Relaxed structures: SnSSe

Sheets with different numbers of (100) layers were taken from layered SnSSe, stacked as in the bulk. Indices refer to the conventional cell of the ordered crystal (C2/m). On the hexagonal axes of the simpler crystal in which S and Se aren't told apart, (100) is of the type {0001}. Each sheet stands free in vacuum, and its atoms and in-plane lattice relaxed.

A sheet of SnSSe (C2/m), 2 layers, relaxed in PBE+D3(BJ):
12
Lattice="6.4833 0 0 0 3.7529 0 0 0 22.2018" pbc="T T F"
Se 5.403 1.876 6.493
S 2.169 0 6.68
Sn 0.005 0 8.112
Sn 3.249 1.876 8.14
S 4.347 0 9.584
Se 1.072 1.876 9.747
Se 2.258 0 12.455
S 5.466 1.876 12.618
Sn 0.08 0 14.062
Sn 3.324 1.876 14.09
S 1.16 1.876 15.522
Se 4.41 0 15.709

A sheet of SnSSe (C2/m), 3 layers, relaxed in PBE+D3(BJ):
18
Lattice="6.4837 0 0 0 3.7533 0 0 0 28.1602" pbc="T T F"
Se 5.396 1.877 6.472
S 2.162 0 6.658
Sn 6.482 0 8.091
Sn 3.242 1.877 8.118
S 4.341 0 9.563
Se 1.066 1.877 9.726
Se 2.254 0 12.456
S 5.48 1.877 12.628
Sn 0.088 0 14.08
Sn 3.329 1.877 14.08
S 1.178 1.877 15.532
Se 4.405 0 15.705
Se 5.593 1.877 18.434
S 2.318 0 18.598
Sn 3.417 1.877 20.042
Sn 0.177 0 20.069
S 4.497 0 21.502
Se 1.263 1.877 21.688
